Relaxed structures: Sc3CoPd2

In Sc3CoPd2, every Pd atom was replaced by Ni, Pt or Au. Each began in the structure of Sc3CoPd2, and the atoms and the lattice relaxed within its symmetry.

Sc3CoPd2 (P4/mmm), spin-polarized, relaxed in BLYP (VASP):
{"group": "P4/mmm", "cell": {"a": 3.256, "c": 10.147}, "sites": [["Co", "1d", 0.5, 0.5, 0.5], ["Pd", "2h", 0.5, 0.5, 0.1701], ["Sc", "1a", 0, 0, 0], ["Sc", "2g", 0, 0, 0.3486]]}

Sc3CoPd2 (P4/mmm), spin-polarized, relaxed in r2SCAN (our DFT code):
{"group": "P4/mmm", "cell": {"a": 3.266, "c": 9.661}, "sites": [["Co", "1d", 0.5, 0.5, 0.5], ["Pd", "2h", 0.5, 0.5, 0.1669], ["Sc", "1a", 0, 0, 0], ["Sc", "2g", 0, 0, 0.3426]]}

Sc3CoPd2 (P4/mmm), spin-polarized, relaxed in HSE06 (our DFT code):
{"group": "P4/mmm", "cell": {"a": 3.282, "c": 9.742}, "sites": [["Co", "1d", 0.5, 0.5, 0.5], ["Pd", "2h", 0.5, 0.5, 0.165], ["Sc", "1a", 0, 0, 0], ["Sc", "2g", 0, 0, 0.3422]]}

Sc3CoNi2 (P4/mmm), spin-polarized, relaxed in BLYP (VASP):
{"group": "P4/mmm", "cell": {"a": 3.188, "c": 9.582}, "sites": [["Co", "1d", 0.5, 0.5, 0.5], ["Ni", "2h", 0.5, 0.5, 0.1661], ["Sc", "1a", 0, 0, 0], ["Sc", "2g", 0, 0, 0.3369]]}

Sc3CoNi2 (P4/mmm), spin-polarized, relaxed in r2SCAN (our DFT code) (doubtful):
{"group": "P4/mmm", "cell": {"a": 3.169, "c": 9.333}, "sites": [["Co", "1d", 0.5, 0.5, 0.5], ["Ni", "2h", 0.5, 0.5, 0.1634], ["Sc", "1a", 0, 0, 0], ["Sc", "2g", 0, 0, 0.3344]]}

Sc3CoNi2 (P4/mmm), spin-polarized, relaxed in HSE06 (our DFT code) (doubtful):
{"group": "P4/mmm", "cell": {"a": 3.19, "c": 9.565}, "sites": [["Co", "1d", 0.5, 0.5, 0.5], ["Ni", "2h", 0.5, 0.5, 0.1633], ["Sc", "1a", 0, 0, 0], ["Sc", "2g", 0, 0, 0.3364]]}

Sc3CoPt2 (P4/mmm), spin-polarized, relaxed in BLYP (VASP):
{"group": "P4/mmm", "cell": {"a": 3.292, "c": 9.919}, "sites": [["Co", "1d", 0.5, 0.5, 0.5], ["Pt", "2h", 0.5, 0.5, 0.171], ["Sc", "1a", 0, 0, 0], ["Sc", "2g", 0, 0, 0.3448]]}

Sc3CoPt2 (P4/mmm), spin-polarized, relaxed in r2SCAN (our DFT code):
{"group": "P4/mmm", "cell": {"a": 3.277, "c": 9.549}, "sites": [["Co", "1d", 0.5, 0.5, 0.5], ["Pt", "2h", 0.5, 0.5, 0.1677], ["Sc", "1a", 0, 0, 0], ["Sc", "2g", 0, 0, 0.3404]]}

Sc3CoPt2 (P4/mmm), spin-polarized, relaxed in HSE06 (our DFT code):
{"group": "P4/mmm", "cell": {"a": 3.275, "c": 9.665}, "sites": [["Co", "1d", 0.5, 0.5, 0.5], ["Pt", "2h", 0.5, 0.5, 0.1655], ["Sc", "1a", 0, 0, 0], ["Sc", "2g", 0, 0, 0.3404]]}

Sc3CoAu2 (P4/mmm), spin-polarized, relaxed in PBEsol (our DFT code):
{"group": "P4/mmm", "cell": {"a": 3.208, "c": 10.186}, "sites": [["Au", "2h", 0.5, 0.5, 0.1776], ["Co", "1d", 0.5, 0.5, 0.5], ["Sc", "1a", 0, 0, 0], ["Sc", "2g", 0, 0, 0.3533]]}

Sc3CoAu2 (P4/mmm), spin-polarized, relaxed in BLYP (VASP):
{"group": "P4/mmm", "cell": {"a": 3.31, "c": 10.466}, "sites": [["Au", "2h", 0.5, 0.5, 0.176], ["Co", "1d", 0.5, 0.5, 0.5], ["Sc", "1a", 0, 0, 0], ["Sc", "2g", 0, 0, 0.3539]]}

Sc3CoAu2 (P4/mmm), spin-polarized, relaxed in r2SCAN (our DFT code):
{"group": "P4/mmm", "cell": {"a": 3.253, "c": 10.279}, "sites": [["Au", "2h", 0.5, 0.5, 0.1773], ["Co", "1d", 0.5, 0.5, 0.5], ["Sc", "1a", 0, 0, 0], ["Sc", "2g", 0, 0, 0.3515]]}

Sc3CoAu2 (P4/mmm), spin-polarized, relaxed in HSE06 (our DFT code):
{"group": "P4/mmm", "cell": {"a": 3.323, "c": 10.076}, "sites": [["Au", "2h", 0.5, 0.5, 0.1719], ["Co", "1d", 0.5, 0.5, 0.5], ["Sc", "1a", 0, 0, 0], ["Sc", "2g", 0, 0, 0.3474]]}

Sc3CoAu2 (P4/mmm), held on the lattice of Sc3CoPd2, relaxed in PBEsol (our DFT code):
{"group": "P4/mmm", "cell": {"a": 3.154, "c": 9.928}, "sites": [["Au", "2h", 0.5, 0.5, 0.179], ["Co", "1d", 0.5, 0.5, 0.5], ["Sc", "1a", 0, 0, 0], ["Sc", "2g", 0, 0, 0.3539]]}

Sc3CoAu2 (P4/mmm), held on the lattice of Sc3CoPd2, relaxed in BLYP (VASP):
{"group": "P4/mmm", "cell": {"a": 3.255, "c": 10.148}, "sites": [["Au", "2h", 0.5, 0.5, 0.1779], ["Co", "1d", 0.5, 0.5, 0.5], ["Sc", "1a", 0, 0, 0], ["Sc", "2g", 0, 0, 0.3542]]}

Sc3CoAu2 (P4/mmm), held on the lattice of Sc3CoPd2, relaxed in r2SCAN (our DFT code):
{"group": "P4/mmm", "cell": {"a": 3.265, "c": 9.662}, "sites": [["Au", "2h", 0.5, 0.5, 0.178], ["Co", "1d", 0.5, 0.5, 0.5], ["Sc", "1a", 0, 0, 0], ["Sc", "2g", 0, 0, 0.3504]]}

Sc3CoAu2 (P4/mmm), held on the lattice of Sc3CoPd2, relaxed in HSE06 (our DFT code):
{"group": "P4/mmm", "cell": {"a": 3.282, "c": 9.742}, "sites": [["Au", "2h", 0.5, 0.5, 0.1788], ["Co", "1d", 0.5, 0.5, 0.5], ["Sc", "1a", 0, 0, 0], ["Sc", "2g", 0, 0, 0.3494]]}
